Orthorhombic Cr3Ni from first principles

Cr3Ni was built from V3Cu (Cmmm) by replacing V by Cr, then replacing Cu by Ni.

How was it computed?
Our DFT code relaxed the cell in r2SCAN, with our DFT code's soft PAW datasets, plane waves to 500 eV, Gaussian smearing of 0.1 eV. A copy was also relaxed with the hybrid HSE06 (our DFT code) and PBEsol (our DFT code).

Computing times, on virtual CPUs of a shared AMD EPYC server
Method | k-points | One run
r2SCAN (our DFT code) | 17×17×5 | 45 s on 1 CPU
PBEsol (our DFT code) | 17×17×5 | 41 s on 1 CPU
MS-PBEl (VASP) | 17×17×5 | not given
r2SCAN (our DFT code, second run) | 17×17×5 | 28 s on 1 CPU
HSE06 (our DFT code) | 14×14×4 | 59 s on 4 CPUs
RPA@r2SCAN (VASP) | n/a | not given
One run is the wall time to compute the 4-atom cell from scratch, at fixed geometry with those k-points, plus any analysis of its bands, orbitals and charges, which differs between methods. The RPA's time for a cell covers about twenty starts of its program, on the primitive cell and several k-meshes, which count as one run.

The properties listed below are for a state with no moment on Cr or Ni. HSE06 tends to make a metal's bands too wide and its moments too large, so a GGA is often nearer to measurement. The density of states is a broadened average over interpolated bands, and can be 20% or more from the value at the Fermi level itself.

Where are the atoms?
Orthorhombic, Cmmm (No. 65), with a = 2.906 Å, b = 3.854 Å, c = 7.910 Å
Cr 2a (0, 0, 0), 4l (0, 1/2, 0.254)
Ni 2d (0, 0, 1/2)

What is known of its stability?
At 0 K, PBEsol finds it unstable, with imaginary vibration at the zone centre (down to 44i cm⁻¹). In r2SCAN it is unstable against its elements. The RPA's numerical error is about 5 meV per atom in a crystal with a clear gap and 15 in one without, or at times three times that, so it doesn't resolve smaller differences. Its formation energies count from magnetic elements whose own energies can be 0.1 to 0.2 eV per atom off. In RPA@r2SCAN (VASP), at the r2SCAN geometry, this crystal's formation energy from the elements is 0.039 eV/atom.

What does the calculation predict?
Property | Method and value
Formation energy (eV/atom) | r2SCAN gives 0.265, HSE06 gives 0.914, PBEsol gives 0.050
Volume per atom (Å³) | r2SCAN gives 11.08, HSE06 gives 10.91, PBEsol gives 10.93
Bulk modulus (GPa) | PBEsol gives 271
Density of states at E_F (states/eV per atom) | r2SCAN gives 0.88, HSE06 gives 0.60, PBEsol gives 0.96
Shear modulus (GPa) | PBEsol gives 98
Debye temperature from elasticity (K) | PBEsol gives 522

It has no band gap in r2SCAN, and the states at the Fermi level are mainly Cr d and Ni d. It has none in HSE06 either. The machine-learned potential SevenNet-0 disagrees on the shear modulus, giving 50 GPa.